Tetragonal TlBiOSe from first principles

This crystal was built from TlBiSSe (P4/mmm; itself made from TlBiSe2 by substitution) by replacing S by O.

Method
Structure relaxed by PBE in the program VASP. Relaxed separately: the machine-learned potential SevenNet-l3i5.

Computing times, on virtual CPUs of a shared server
Method | k-points | One run
PBE (VASP) | 8×8×6 | 76 s on 1 CPU
r2SCAN (VASP) | 8×8×6 | 3.3 min on 1 CPU
HSE06 (VASP) | 5×5×3 | 12 min on 2 CPUs
SevenNet-l3i5 | n/a | under 1 s on 1 CPU
One run is the wall time to compute the 4-atom cell from scratch, at fixed geometry with those k-points, plus any analysis of its bands, orbitals and charges, which differs between methods.

A machine-learned potential finds that this structure, once disturbed, distorts and gains at least 416 meV per atom. The density of states is a broadened average over interpolated bands, and can be 20% or more from the value at the Fermi level itself. The Fermi velocity is from interpolated bands, which at times puts it 10 to 20% too low.

Structure
The crystal is tetragonal (P4/mmm). Its primitive cell in fractional coordinates:
a, b, c = 4.2, 4.2, 5.492 Å; α, β, γ = 90°, 90°, 90°
O 0.5 0.5 0
Se 0 0 0.5
Tl 0 0 0
Bi 0.5 0.5 0.5

Properties
Property | PBE | SevenNet-l3i5
Formation energy (eV/atom) | −0.161 | −0.223
Volume per atom (Å³) | 24.22 | 23.62
Bulk modulus (GPa) | n/a | 71
Density of states at E_F (states/eV per atom) | 0.66 | n/a
Mean Fermi velocity (10⁵ m/s) | 4.3 | n/a

It has no band gap in PBE. With 11×11×8 k-points in place of 8×8×6, PBE gives a density of states at E_F of 0.59 states/eV per atom and a mean Fermi velocity of 5.4 × 10⁵ m/s.

Stability
At 0 K, SevenNet-l3i5 finds it unstable, with imaginary vibration at the zone centre (down to 357i cm⁻¹).